Relaxed structures: VRhSb

One point defect at a time was put into VRhSb: V vacancy; Rh vacancy; Sb-on-Rh antisite. The perfect cell has 24 atoms. Its lattice was held, and the atoms relaxed.

VRhSb (F-43m), spin-polarized, relaxed in r2SCAN:
{"group": "F-43m", "cell": {"a": 6.046}, "sites": [["Rh", "4d", 0.25, 0.25, 0.75], ["Sb", "4b", 0, 0, 0.5], ["V", "4a", 0, 0, 0]]}

VRhSb (F-43m), spin-polarized, relaxed in r2SCAN+rVV10:
{"group": "F-43m", "cell": {"a": 6.027}, "sites": [["Rh", "4d", 0.25, 0.25, 0.75], ["Sb", "4b", 0, 0, 0.5], ["V", "4a", 0, 0, 0]]}

A neutral V vacancy in VRhSb (F-43m), 24-atom cell, spin-polarized, relaxed in r2SCAN (doubtful):
{"group": "F-43m", "cell": {"a": 12.091}, "sites": [["Rh", "16e", 0.1235, 0.1235, 0.6235], ["Rh", "16e", 0.1318, 0.1318, 0.1318], ["Sb", "4c", 0.25, 0.25, 0.25], ["Sb", "4d", 0.25, 0.25, 0.75], ["Sb", "24f", 0, 0, 0.2435], ["V", "4b", 0, 0, 0.5], ["V", "24g", 0.0014, 0.25, 0.25]]}

A neutral V vacancy in VRhSb (F-43m), 24-atom cell, spin-polarized, relaxed in PBEsol:
{"group": "F-43m", "cell": {"a": 12.002}, "sites": [["Rh", "16e", 0.1233, 0.1233, 0.6233], ["Rh", "16e", 0.1313, 0.1313, 0.1313], ["Sb", "4c", 0.25, 0.25, 0.25], ["Sb", "4d", 0.25, 0.25, 0.75], ["Sb", "24f", 0, 0, 0.2435], ["V", "4b", 0, 0, 0.5], ["V", "24g", 0.0006, 0.25, 0.25]]}

A neutral V vacancy in VRhSb (F-43m), 24-atom cell, spin-polarized, relaxed in r2SCAN+rVV10 (doubtful):
{"group": "F-43m", "cell": {"a": 12.055}, "sites": [["Rh", "16e", 0.1234, 0.1234, 0.6234], ["Rh", "16e", 0.1317, 0.1317, 0.1317], ["Sb", "4c", 0.25, 0.25, 0.25], ["Sb", "4d", 0.25, 0.25, 0.75], ["Sb", "24f", 0, 0, 0.2433], ["V", "4b", 0, 0, 0.5], ["V", "24g", 0.0012, 0.25, 0.25]]}

A neutral Rh vacancy in VRhSb (F-43m), 24-atom cell, spin-polarized, relaxed in r2SCAN:
{"group": "F-43m", "cell": {"a": 12.091}, "sites": [["Rh", "4c", 0.25, 0.25, 0.25], ["Rh", "24f", 0, 0, 0.233], ["Sb", "16e", 0.1242, 0.1242, 0.3758], ["Sb", "16e", 0.1399, 0.1399, 0.8601], ["V", "16e", 0.1193, 0.1193, 0.1193], ["V", "16e", 0.1231, 0.1231, 0.6231]]}

A neutral Rh vacancy in VRhSb (F-43m), 24-atom cell, spin-polarized, relaxed in PBEsol:
{"group": "F-43m", "cell": {"a": 12.002}, "sites": [["Rh", "4c", 0.25, 0.25, 0.25], ["Rh", "24f", 0, 0, 0.2376], ["Sb", "16e", 0.1241, 0.1241, 0.3759], ["Sb", "16e", 0.1402, 0.1402, 0.8598], ["V", "16e", 0.1201, 0.1201, 0.1201], ["V", "16e", 0.123, 0.123, 0.623]]}

A neutral Rh vacancy in VRhSb (F-43m), 24-atom cell, spin-polarized, relaxed in r2SCAN+rVV10:
{"group": "F-43m", "cell": {"a": 12.055}, "sites": [["Rh", "4c", 0.25, 0.25, 0.25], ["Rh", "24f", 0, 0, 0.2332], ["Sb", "16e", 0.1242, 0.1242, 0.3758], ["Sb", "16e", 0.1402, 0.1402, 0.8598], ["V", "16e", 0.1194, 0.1194, 0.1194], ["V", "16e", 0.1231, 0.1231, 0.6231]]}

A neutral Sb-on-Rh antisite in VRhSb (F-43m), 24-atom cell, spin-polarized, relaxed in r2SCAN:
{"group": "F-43m", "cell": {"a": 12.091}, "sites": [["Rh", "4c", 0.25, 0.25, 0.25], ["Rh", "24f", 0, 0, 0.2513], ["Sb", "4d", 0.25, 0.25, 0.75], ["Sb", "16e", 0.1135, 0.1135, 0.8865], ["Sb", "16e", 0.1258, 0.1258, 0.3742], ["V", "16e", 0.1194, 0.1194, 0.6194], ["V", "16e", 0.1282, 0.1282, 0.1282]]}

A neutral Sb-on-Rh antisite in VRhSb (F-43m), 24-atom cell, spin-polarized, relaxed in PBEsol:
{"group": "F-43m", "cell": {"a": 12.002}, "sites": [["Rh", "4c", 0.25, 0.25, 0.25], ["Rh", "24f", 0, 0, 0.2576], ["Sb", "4d", 0.25, 0.25, 0.75], ["Sb", "16e", 0.1102, 0.1102, 0.8898], ["Sb", "16e", 0.1272, 0.1272, 0.3728], ["V", "16e", 0.1176, 0.1176, 0.6176], ["V", "16e", 0.1274, 0.1274, 0.1274]]}

A neutral Sb-on-Rh antisite in VRhSb (F-43m), 24-atom cell, spin-polarized, relaxed in r2SCAN+rVV10:
{"group": "F-43m", "cell": {"a": 12.055}, "sites": [["Rh", "4c", 0.25, 0.25, 0.25], ["Rh", "24f", 0, 0, 0.2514], ["Sb", "4d", 0.25, 0.25, 0.75], ["Sb", "16e", 0.1136, 0.1136, 0.8864], ["Sb", "16e", 0.1258, 0.1258, 0.3742], ["V", "16e", 0.1195, 0.1195, 0.6195], ["V", "16e", 0.1282, 0.1282, 0.1282]]}
